Computed properties of HfZr2Si3N8 (Pm)

This crystal was derived from SnGe2Si3N8 (Pm; itself made from Si3N4 by substitution) by replacing Sn by Hf, then replacing Ge by Zr.

Method
Our DFT code relaxed the cell in PBEsol, with our DFT code's soft PAW datasets, plane waves to 420 eV, Gaussian smearing of 0.02 eV. That geometry also served for the hybrid HSE06@PBE (GPAW) and r2SCAN+D3(BJ) (our DFT code).

Computing times, on virtual CPUs of a shared Intel Xeon (Granite Rapids) server
Method | k-points | One run
PBEsol (our DFT code) | 4×9×4 | 3.3 min on 1 CPU
r2SCAN+D3(BJ) (our DFT code) | 4×9×4 | 2 min on 1 CPU
HSE06@PBE (GPAW) | 2×5×2 | not given
One run is the wall time to compute the 14-atom cell from scratch, at fixed geometry with those k-points, plus any analysis of its bands, orbitals and charges, which differs between methods.

A machine-learned potential finds that this structure, once disturbed, distorts and gains at least 65 meV per atom. The HSE06@PBE k-mesh misses a band edge, which was reached by a step of 0.11 eV along the PBEsol bands.

Structure
The crystal is monoclinic (Pm). Its primitive cell in POSCAR format:
HfZr2Si3N8
1.0
0 -4.5485 7.4367
3.1758 0 0
0 7.8519 -0.1774
N Si Zr Hf
8 3 2 1
Direct
0.3158 0 0.6216
0.7085 0.5 0.3426
0.9996 0 0.7477
0.3877 0.5 0.0129
0.6044 0.5 0.6618
0.2816 0 0.2644
0.0121 0.5 0.2934
0.6884 0 0.0108
0.1446 0 0.364
0.5519 0 0.7403
0.7653 0.5 0.1615
0.2658 0 0.8478
0.841 0.5 0.6426
0.4333 0.5 0.2888

Properties
Property | Method and value
Band gap (eV) | PBEsol gives 2.00, HSE06@PBE gives 3.21, r2SCAN+D3(BJ) gives 2.39
Formation energy (eV/atom) | PBEsol gives −1.117
Volume per atom (Å³) | PBEsol gives 13.06
Mean static permittivity | PBEsol gives 12.0

In PBEsol the gap is indirect; the valence edge is mainly N p.

Stability
At 0 K, PBEsol finds no imaginary vibration at the zone centre.